Crystal record: W2Te5Se (P1)

W2Te5Se was built from NbTe3 (Cmcm) by replacing Nb by W, then replacing 16.7% of the Te by Se in an ordered pattern.

r2SCAN+rVV10: meta-GGA DFT (our DFT code), gave the structure
HSE06: hybrid DFT (our DFT code), at the r2SCAN+rVV10 geometry
rVV10: plane-wave DFT (our DFT code), relaxed for itself

Computing times, on virtual CPUs of a shared AMD EPYC server
Method | k-points | One run
r2SCAN+rVV10 (our DFT code) | 5×5×5 | 2.8 min on 4 CPUs
r2SCAN+rVV10 (VASP) | 5×5×5 | not given
rVV10 (our DFT code) | 5×5×5 | 3.6 min on 2 CPUs
r2SCAN (our DFT code) | 5×5×5 | 3.1 min on 2 CPUs
HSE06 (our DFT code) | 5×5×5 | 2.8 min on 16 CPUs
One run is the wall time to compute the 16-atom cell from scratch, at fixed geometry with those k-points, plus any analysis of its bands, orbitals and charges, which differs between methods.

HSE06 tends to make a metal's bands too wide and its moments too large, so a GGA is often nearer to measurement. The density of states is a broadened average over interpolated bands, and can be 20% or more from the value at the Fermi level itself.

Triclinic, P1 (No. 1), with a = 7.031 Å, b = 7.130 Å, c = 8.991 Å, α = 84.6°, β = 67.0°, γ = 75.8°
W (0.004, 0.469, 0.748), (0.511, 0.467, 0.754), (0.995, 0.533, 0.255), (0.488, 0.531, 0.248)
Te (0.838, 0.157, 0.748), (0.335, 0.163, 0.745), (0.168, 0.843, 0.249), (0.665, 0.837, 0.246), (0.704, 0.308, 0.438), (0.789, 0.703, 0.568), (0.296, 0.698, 0.563), (0.108, 0.693, 0.939), (0.391, 0.296, 0.067), (0.895, 0.303, 0.063)
Se (0.198, 0.336, 0.435), (0.616, 0.663, 0.935)

Property | r2SCAN+rVV10 | HSE06 | rVV10
Formation energy (eV/atom) | 0.009 | n/a | 0.092
Volume per atom (Å³) | 25.14 | n/a | 26.27
Density of states within 0.4 eV of E_F (states/eV per atom) | 0.38 | 0.28 | 0.47

It has no band gap in r2SCAN+rVV10, and the states at the Fermi level are mainly Te p and W d. It has none in HSE06 either.

Its r2SCAN+rVV10 energy of mixing from WTe3 and WSe3 in the Cmcm structure is +18 meV/atom.